Crystal record: HfPbGe2O8 (P2/m)

This crystal was derived from HfSnGe2O8 (P2/m; itself made from GeO2 by substitution) by replacing Sn by Pb.

Method
Our DFT code relaxed the cell in r2SCAN, with our DFT code's soft PAW datasets, plane waves to 500 eV, Gaussian smearing of 0.02 eV. That geometry also served for the hybrid HSE06 (our DFT code).

Computing times, on virtual CPUs of a shared AMD EPYC server
Method | k-points | One run
r2SCAN (our DFT code) | 6×8×3 | 67 s on 1 CPU
mBJ (VASP) | 6×8×3 | not given
HSE06 (our DFT code) | 3×5×2 | 56 s on 1 CPU
DD-r2SCANH (VASP) | 3×5×2 | not given
One run is the wall time to compute the 12-atom cell from scratch, at fixed geometry with those k-points, plus any analysis of its bands, orbitals and charges, which differs between methods. One run of DD-r2SCANH (VASP) leaves out the run for its permittivity.

Spin-orbit coupling is left out of the properties listed below, though the crystal holds Pb. For the thermal conductivity, force constants were fitted to randomly displaced supercells, with k-meshes of their own, for the phonons' Boltzmann equation with three-phonon, four-phonon and isotope scattering. The crystal is perfect, ordered and at its 0 K volume, and conduction and scattering by electrons are left out. With r2SCAN or PBEsol, half of about 90 measured crystals came within a fifth and nine in ten within a factor of 2, not counting the softest and most anharmonic, for which no value is given. Heat that tunnels between modes is added, by Wigner's formula. A random alloy can conduct several times less than an ordered one, and tens of times less if its masses differ widely. A learned potential lacks long-range dipole forces, and is typically 10 to 25% from DFT.

Structure
The crystal is monoclinic (P2/m). Its primitive cell in POSCAR format:
HfPbGe2O8
1.0
4.6748 0 -0.0486
0 3.0841 0
-0.097 0 9.3741
O Ge Pb Hf
8 2 1 1
Direct
0.71 0 0.1026
0.8181 0.5 0.8449
0.29 0 0.8974
0.1819 0.5 0.1551
0.7192 0 0.6116
0.8204 0.5 0.3345
0.2808 0 0.3884
0.1796 0.5 0.6655
0.0026 0 0.7549
0.9974 0 0.2451
0.5 0.5 0.5
0.5 0.5 0

Properties
Property | r2SCAN | HSE06
Band gap (eV) | 1.10 | 2.14
Formation energy (eV/atom) | −1.996 | n/a
Volume per atom (Å³) | 11.26 | n/a
Mean lattice thermal conductivity at 300 K (W/(m K)) | 13.9 | n/a

In r2SCAN the gap is direct; the valence edge is mainly O p; the conduction edge is mainly Pb s, Ge s and O s. The machine-learned potential PET-OMat-S disagrees on the mean lattice thermal conductivity at 300 K, giving 9.5 W/(m K). The hybrid DD-r2SCANH in the program VASP disagrees on the band gap, giving 2.81 eV.

Stability
At 0 K, r2SCAN finds no imaginary vibration at the zone centre.